Crystal record: Ca2RhAgGa (Imm2)

This crystal was modelled from Ca2RhCuGa (Imm2) by replacing Cu by Ag.

The geometry is from r2SCAN (our DFT code, 500 eV cutoff) under symmetry constraints. Values from the hybrid HSE06 (our DFT code), PBEsol (our DFT code) and the machine-learned potential MACE-MPA-0 follow a separate relaxation.

Computing times, on virtual CPUs of a shared AMD EPYC server
Method | k-points | One run
r2SCAN (our DFT code) | 10×10×10 | 2.8 min on 1 CPU
PBEsol (our DFT code) | 10×10×10 | 1.8 min on 1 CPU
r2SCAN+SOC (our DFT code) | 10×10×10 | 11 min on 8 CPUs
HISS (our DFT code) | 8×8×8 | 1.8 min on 6 CPUs
HSE06 (our DFT code) | 8×8×8 | 64 s on 6 CPUs
MACE-MPA-0 | n/a | under 1 s on 1 CPU
One run is the wall time to compute the 5-atom cell from scratch, at fixed geometry with those k-points, plus any analysis of its bands, orbitals and charges, which differs between methods.

HSE06 tends to make a metal's bands too wide and its moments too large, so a GGA is often nearer to measurement. The density of states is a broadened average over interpolated bands, and can be 20% or more from the value at the Fermi level itself.

The crystal is orthorhombic (Imm2). Its primitive cell in JSON:
{"lattice_angstrom": [[-2.1347, 4.5068, 2.8622], [2.1347, -4.5068, 2.8622], [2.1347, 4.5068, -2.8622]], "species": ["Ca", "Ca", "Ag", "Ga", "Rh"], "fractional": [[0.7017, 0.0036, 0.6981], [0.3055, 0.0036, 0.3019], [0.2629, 0.2629, 0.0], [0.9687, 0.4687, 0.5], [0.7554, 0.7554, 0.0]]}

Property | r2SCAN | HSE06 | PBEsol | MACE-MPA-0
Formation energy (eV/atom) | −0.523 | −0.538 | −0.489 | −0.508
Volume per atom (Å³) | 22.03 | 22.49 | 21.46 | 22.57
Bulk modulus (GPa) | n/a | 58 | 66 | 52
Density of states at E_F (states/eV per atom) | 0.45 | 0.35 | 0.48 | n/a
Shear modulus (GPa) | n/a | 26 | 28 | 24
Debye temperature from elasticity (K) | n/a | 259 | 269 | 249
Highest phonon at Γ (cm⁻¹) | 233 | 234 | 236 | 210

It has no band gap in r2SCAN. It has none in HISS or HSE06 either. GAM in the program VASP disagrees on the formation energy, giving −0.251 eV/atom.

At 0 K, r2SCAN finds no imaginary vibration at the zone centre.